Computed properties of LaTlI (P-3m1)

The starting structure is a calculated one from the Alexandria database (agm002341065).

We optimised the atoms and lattice with plane-wave r2SCAN+D3(BJ) in our DFT code, keeping the symmetry. We then ran G0W0@PBEsol (VASP) and r2SCAN+rVV10+SOC (our DFT code) on the result. For comparison we relaxed it with rVV10 (our DFT code).

Computing times, on virtual CPUs of a shared Intel Xeon server
Method | k-points | One run
r2SCAN+D3(BJ) (our DFT code) | 7×7×3 | 2.1 min on 1 CPU
r2SCAN+D3(BJ) (VASP) | 7×7×3 | not given
rVV10 (our DFT code) | 7×7×3 | 81 s on 1 CPU
r2SCAN+rVV10+SOC (our DFT code) | 7×7×3 | 2.1 min on 2 CPUs
HSE06+D3 (VASP) | 5×5×2 | not given
HSEsol (our DFT code) | 4×4×2 | 3.6 min on 1 CPU
G0W0@PBEsol (VASP) | 6×6×2 | not given
One run is the wall time to compute the 6-atom cell from scratch, at fixed geometry with those k-points, plus any analysis of its bands, orbitals and charges, which differs between methods. Semilocal runs correct the energies, forces and stresses of HSE06+D3 (VASP) and HSEsol (our DFT code) for a coarse k-mesh, and a single run's time leaves them out.

The G0W0@PBEsol gap is rough, as its basis and k-mesh aren't fully converged. The formation energy's elemental references include the I2 molecule.

data_LaTlI
_symmetry_space_group_name_H-M 'P-3m1'
_symmetry_Int_Tables_number 164
_cell_length_a 4.716
_cell_length_b 4.716
_cell_length_c 11.545
_cell_angle_alpha 90
_cell_angle_beta 90
_cell_angle_gamma 120
loop_
_atom_site_label
_atom_site_fract_x
_atom_site_fract_y
_atom_site_fract_z
I1 0.6667 0.3333 0.3578
La1 0 0 0.1916
Tl1 0.3333 0.6667 0.0484

At 0 K, rVV10 finds no imaginary vibration at the zone centre.

Property | Method and value
Band gap (eV) | r2SCAN+D3(BJ) gives 0.48, G0W0@PBEsol gives 0.23, rVV10 gives 0.33, r2SCAN+rVV10+SOC gives 0.35
Formation energy (eV/atom) | r2SCAN+D3(BJ) gives −1.246, rVV10 gives −1.074
Volume per atom (Å³) | r2SCAN+D3(BJ) gives 37.07, rVV10 gives 37.83
Bulk modulus (GPa) | rVV10 gives 27
Harmonic-mean electron mass (m_e) | r2SCAN+D3(BJ) gives 0.780, rVV10 gives 0.720, r2SCAN+rVV10+SOC gives 0.754
Harmonic-mean hole mass (m_e) | r2SCAN+D3(BJ) gives 0.47, rVV10 gives 0.47, r2SCAN+rVV10+SOC gives 0.32
Shear modulus (GPa) | rVV10 gives 13

In r2SCAN+D3(BJ) the gap is indirect; the conduction edge is mainly La d.